Relaxed structures: LaYAl2O6

In LaYAl2O6, every La atom was replaced by Sc, Ti or Lu. Each began in the structure of LaYAl2O6, and the atoms and the lattice relaxed within its symmetry.

LaYAl2O6 (P4/mmm), unstable to distortion according to a learned potential, relaxed in PBEsol (GPAW):
{"group": "P4/mmm", "cell": {"a": 3.733, "c": 7.462}, "sites": [["Al", "2g", 0, 0, 0.2453], ["La", "1d", 0.5, 0.5, 0.5], ["O", "1a", 0, 0, 0], ["O", "1b", 0, 0, 0.5], ["O", "4i", 0, 0.5, 0.2427], ["Y", "1c", 0.5, 0.5, 0]]}

ScYAl2O6 (P4/mmm), unstable to distortion according to a learned potential, relaxed in PBEsol (GPAW):
{"group": "P4/mmm", "cell": {"a": 3.653, "c": 7.302}, "sites": [["Al", "2g", 0, 0, 0.2533], ["O", "1a", 0, 0, 0], ["O", "1b", 0, 0, 0.5], ["O", "4i", 0, 0.5, 0.2539], ["Sc", "1d", 0.5, 0.5, 0.5], ["Y", "1c", 0.5, 0.5, 0]]}

TiYAl2O6 (P4/mmm), spin-polarized, unstable to distortion according to a learned potential, relaxed in PBEsol (GPAW):
{"group": "P4/mmm", "cell": {"a": 3.651, "c": 7.26}, "sites": [["Al", "2g", 0, 0, 0.2544], ["O", "1a", 0, 0, 0], ["O", "1b", 0, 0, 0.5], ["O", "4i", 0, 0.5, 0.2552], ["Ti", "1d", 0.5, 0.5, 0.5], ["Y", "1c", 0.5, 0.5, 0]]}

LuYAl2O6 (P4/mmm), unstable to distortion according to a learned potential, relaxed in PBEsol (GPAW):
{"group": "P4/mmm", "cell": {"a": 3.674, "c": 7.348}, "sites": [["Al", "2g", 0, 0, 0.2508], ["Lu", "1d", 0.5, 0.5, 0.5], ["O", "1a", 0, 0, 0], ["O", "1b", 0, 0, 0.5], ["O", "4i", 0, 0.5, 0.2512], ["Y", "1c", 0.5, 0.5, 0]]}

LuYAl2O6 (P4/mmm), held on the lattice of LaYAl2O6, relaxed in PBEsol (GPAW):
{"group": "P4/mmm", "cell": {"a": 3.733, "c": 7.462}, "sites": [["Al", "2g", 0, 0, 0.251], ["Lu", "1d", 0.5, 0.5, 0.5], ["O", "1a", 0, 0, 0], ["O", "1b", 0, 0, 0.5], ["O", "4i", 0, 0.5, 0.2513], ["Y", "1c", 0.5, 0.5, 0]]}
